Crystal record: Mn3Co2Pt3Ni4 (P4mm)

The starting structure is that of MnNi3 (Pm-3m), with 1/3 of the Ni replaced by Pt and 2/9 of the Ni replaced by Co in one ordered arrangement.

r2SCAN: meta-GGA DFT (our DFT code), gave the structure
PBEsol: plane-wave DFT (our DFT code), relaxed for itself
PBEsol+SOC: plane-wave DFT (VASP), at the r2SCAN geometry
PET-OMat-S: machine-learned potential, relaxed for itself

Computing times, on virtual CPUs of a shared AMD EPYC server
Method | k-points | One run
r2SCAN (our DFT code) | 8×8×3 | 1.9 min on 4 CPUs
r2SCAN (VASP) | 8×8×3 | not given
PBEsol (our DFT code) | 8×8×3 | 96 s on 2 CPUs
PBEsol+SOC (VASP) | 8×8×3 | not given
TASK (VASP) | 8×8×3 | not given
r2SCAN (our DFT code, second run) | 8×8×3 | 2.5 min on 1 CPU
HSE06 (our DFT code) | 8×8×3 | 4.7 min on 16 CPUs
PET-OMat-S | n/a | under 1 s on 1 CPU
PBEsol+DMFT (w2dynamics) | 10×10×4 | not given
One run is the wall time to compute the 12-atom cell from scratch, at fixed geometry with those k-points, plus any analysis of its bands, orbitals and charges, which differs between methods. DMFT's k-points and times are for primitive cells, which can have fewer atoms, and one run covers its bands and all the iterations of its loop.

r2SCAN tends to overstate a metal's moments. The formation energy's elemental references include antiferromagnetic fcc Mn. The density of states is a broadened average over interpolated bands, and can be 20% or more from the value at the Fermi level itself. Bulk Mn3Co2Pt3Ni4 was computed with parallel spins. At its relaxed geometry under PBEsol, the lower of two antiparallel starts ends within 15 meV per magnetic atom, so the true order is left open. That test may not hold for r2SCAN, which finds much larger moments.

Property | Method and value
Formation energy (eV/atom) | r2SCAN gives −0.264, PBEsol gives −0.094, PET-OMat-S gives −0.145
Bulk modulus (GPa) | PBEsol gives 201, PET-OMat-S gives 142
Density of states within 0.4 eV of E_F (states/eV per atom) | r2SCAN gives 0.59, PBEsol gives 1.27, PBEsol+SOC gives 1.27
Shear modulus (GPa) | PBEsol gives 105, PET-OMat-S gives 88

At 0 K, PBEsol finds no imaginary vibration at the zone centre.

The crystal is tetragonal (P4mm). Its primitive cell in POSCAR format:
Mn3Co2Pt3Ni4
1.0
3.7528 0 0
0 3.7528 0
0 0 10.8628
Mn Co Ni Pt
3 2 4 3
Direct
0 0 0.0206
0 0 0.321
0 0 0.6594
0 0.5 0.4822
0.5 0 0.4822
0 0.5 0.1734
0.5 0.5 0.0182
0.5 0 0.1734
0.5 0.5 0.3279
0 0.5 0.8454
0.5 0.5 0.651
0.5 0 0.8454